Relaxed structures: La5As4Sb

One point defect at a time was put into La5As4Sb: As vacancy (site 2 of 2); Sb vacancy. The perfect cell has 50 atoms. Its lattice was held, and the atoms relaxed.

A neutral As vacancy (site 2 of 2) in La5As4Sb (Immm), 50-atom cell, relaxed in r2SCAN:
49
Lattice="-8.8554 6.2863 0 6.6415 3.1432 -11.0996 -6.6415 -3.1432 -11.0996" pbc="T T T"
La 0 0 -22.185
As -2.213 0 -19.96
As -6.643 6.286 -19.96
La -2.223 3.127 -19.841
La -6.632 3.159 -19.841
La 0 0 -17.797
As -8.869 3.119 -17.689
As -4.428 3.143 -17.709
As 0.013 3.168 -17.689
As -2.213 -0.002 -15.593
As -6.642 6.288 -15.593
La 2.215 3.005 -15.511
La -6.646 3.128 -15.521
La -2.21 3.159 -15.521
La -11.07 3.281 -15.511
La -4.424 0.015 -13.451
La -4.431 6.271 -13.451
La 0 0 -13.437
As -8.867 3.123 -13.35
As -4.428 3.143 -13.336
As 0.011 3.163 -13.35
Sb -6.644 0.001 -11.102
Sb -2.215 0 -11.096
La -11.079 3.141 -11.114
La -6.633 3.15 -11.108
La -2.223 3.137 -11.108
La 2.224 3.145 -11.114
Sb -6.64 6.287 -11.096
Sb -2.212 6.286 -11.102
As -8.851 3.143 -8.854
As -0.004 3.143 -8.854
As -4.428 3.143 -8.823
La -4.423 0.006 -8.729
La 0 0 -8.748
La -4.432 6.28 -8.729
La -6.731 3.143 -6.761
La -2.124 3.143 -6.761
La -11.077 3.134 -6.688
La 2.222 3.153 -6.688
As -2.229 0.027 -6.587
As -6.626 6.26 -6.587
As -8.834 3.144 -4.494
As -0.021 3.143 -4.494
La 0 0 -4.419
As -2.226 0.019 -2.252
La -6.716 3.146 -2.298
La -2.139 3.14 -2.298
As -6.629 6.267 -2.252
Sb -4.428 3.143 -0.032

A neutral As vacancy (site 2 of 2) in La5As4Sb (Immm), 50-atom cell, relaxed in PBEsol:
49
Lattice="-8.7207 6.189 0 6.5405 3.0945 -10.9344 -6.5405 -3.0945 -10.9344" pbc="T T T"
La 0 0 -21.855
As -2.179 0 -19.671
As -6.542 6.189 -19.671
La -6.531 3.111 -19.545
La -2.189 3.078 -19.545
La 0 0 -17.534
As -8.735 3.069 -17.421
As -4.36 3.094 -17.442
As 0.014 3.12 -17.421
As -2.179 0 -15.365
As -6.541 6.189 -15.365
La 2.181 2.951 -15.278
La -6.543 3.079 -15.289
La -2.178 3.11 -15.289
La -10.902 3.238 -15.278
La -4.356 0.015 -13.252
La -4.365 6.174 -13.252
La 0 0 -13.238
As -8.732 3.073 -13.144
As -4.36 3.094 -13.129
As 0.011 3.116 -13.144
Sb -6.543 0 -10.937
Sb -2.181 0 -10.931
La -10.911 3.093 -10.948
La -6.531 3.101 -10.942
La -2.19 3.088 -10.942
La 2.19 3.096 -10.948
Sb -6.54 6.189 -10.931
Sb -2.178 6.189 -10.937
As -8.716 3.094 -8.73
As -4.36 3.094 -8.698
As -0.004 3.095 -8.73
La -4.356 0.004 -8.6
La 0 0 -8.617
La -4.365 6.185 -8.6
La -6.632 3.095 -6.663
La -2.088 3.094 -6.663
La -10.909 3.085 -6.59
La 2.189 3.104 -6.59
As -2.197 0.028 -6.484
As -6.524 6.161 -6.484
La 0 0 -4.352
As -8.7 3.095 -4.431
As -0.021 3.094 -4.431
La -6.619 3.098 -2.262
La -2.102 3.091 -2.262
As -2.193 0.02 -2.211
As -6.528 6.169 -2.211
Sb -4.36 3.094 -0.033

A neutral Sb vacancy in La5As4Sb (Immm), 50-atom cell, relaxed in r2SCAN:
{"group": "C2/m", "cell": {"a": 14.695, "b": 22.199, "c": 10.86, "beta": 119.3}, "sites": [["As", "4h", 0, 0.1007, 0.5], ["As", "4h", 0, 0.2984, 0.5], ["As", "8j", 0.0986, 0.4, 0.8956], ["As", "8j", 0.1, 0.2022, 0.9], ["As", "8j", 0.1992, 0.2983, 0.3005], ["As", "8j", 0.2028, 0.1, 0.3018], ["La", "2b", 0, 0.5, 0], ["La", "4g", 0, 0.1063, 0], ["La", "4g", 0, 0.3005, 0], ["La", "4i", 0.0992, 0, 0.3982], ["La", "4i", 0.1978, 0.5, 0.7971], ["La", "8j", 0.099, 0.1984, 0.3991], ["La", "8j", 0.102, 0.391, 0.3983], ["La", "8j", 0.1997, 0.3011, 0.8001], ["La", "8j", 0.2001, 0.106, 0.8002], ["Sb", "4i", 0.1041, 0, 0.9056], ["Sb", "4i", 0.198, 0.5, 0.3034]]}

A neutral Sb vacancy in La5As4Sb (Immm), 50-atom cell, relaxed in PBEsol:
{"group": "C2/m", "cell": {"a": 14.471, "b": 21.869, "c": 10.694, "beta": 119.32}, "sites": [["As", "4h", 0, 0.1004, 0.5], ["As", "4h", 0, 0.2981, 0.5], ["As", "8j", 0.0986, 0.4002, 0.8956], ["As", "8j", 0.1, 0.2024, 0.9001], ["As", "8j", 0.1991, 0.2982, 0.3006], ["As", "8j", 0.2027, 0.0997, 0.3016], ["La", "2b", 0, 0.5, 0], ["La", "4g", 0, 0.1064, 0], ["La", "4g", 0, 0.3005, 0], ["La", "4i", 0.0988, 0, 0.3976], ["La", "4i", 0.1973, 0.5, 0.7966], ["La", "8j", 0.099, 0.1984, 0.399], ["La", "8j", 0.1021, 0.3908, 0.3982], ["La", "8j", 0.1997, 0.301, 0.8001], ["La", "8j", 0.2001, 0.1061, 0.8002], ["Sb", "4i", 0.1049, 0, 0.9066], ["Sb", "4i", 0.1982, 0.5, 0.3037]]}
